HfTaGe (P4/nmm)

The starting structure is a calculated one from the Alexandria database (agm002338946).

We optimised the atoms and lattice with plane-wave r2SCAN in our DFT code, keeping the symmetry. We then ran the hybrid HSE06 (our DFT code) and the hybrid HISS+SOC (our DFT code) on the result. For comparison we relaxed it with PBEsol (our DFT code).

Computing times, on virtual CPUs of a shared AMD EPYC server
Method | k-points | One run
r2SCAN (our DFT code) | 10×10×5 | 63 s on 1 CPU
r2SCAN (VASP) | 10×10×5 | not given
PBEsol (our DFT code) | 10×10×5 | 40 s on 1 CPU
OFR2 (VASP) | 10×10×5 | not given
r2SCAN+SOC (our DFT code) | 10×10×5 | 2 min on 2 CPUs
HSE06 (our DFT code) | 10×10×5 | 2.2 min on 8 CPUs
HISS+SOC (our DFT code) | 10×10×5 | 8.5 min on 16 CPUs
One run is the wall time to compute the 6-atom cell from scratch, at fixed geometry with those k-points, plus any analysis of its bands, orbitals and charges, which differs between methods.

HSE06 tends to make a metal's bands too wide and its moments too large, so a GGA is often nearer to measurement. HISS+SOC tends to make a metal's bands too wide and its moments too large, so a GGA is often nearer to measurement. HISS is a doubly range-separated hybrid on PBE, with exact exchange only at middle range. The density of states is a broadened average over interpolated bands, and can be 20% or more from the value at the Fermi level itself.

Property | Method and value
Formation energy (eV/atom) | r2SCAN gives −0.613, PBEsol gives −0.606
Volume per atom (Å³) | r2SCAN gives 18.23, PBEsol gives 17.89
Bulk modulus (GPa) | PBEsol gives 170
Density of states at E_F (states/eV per atom) | r2SCAN gives 0.36, HSE06 gives 0.29, PBEsol gives 0.39, HISS+SOC gives 0.28
Highest phonon at Γ (cm⁻¹) | PBEsol gives 245

It has no band gap in r2SCAN, and the states at the Fermi level are mainly Ta d and Hf d. It has none in HSE06 or HISS+SOC either.

At 0 K, PBEsol finds no imaginary vibration at the zone centre, though the machine-learned potential PET-MAD-S 1.6 finds it unstable against strain.

The crystal is tetragonal (P4/nmm). Its primitive cell in POSCAR format:
HfTaGe
1.0
3.834 0 0
0 3.834 0
0 0 7.4403
Ge Hf Ta
2 2 2
Direct
0.5 0 0.7351
0 0.5 0.2649
0.5 0 0.3619
0 0.5 0.6381
0 0 0
0.5 0.5 0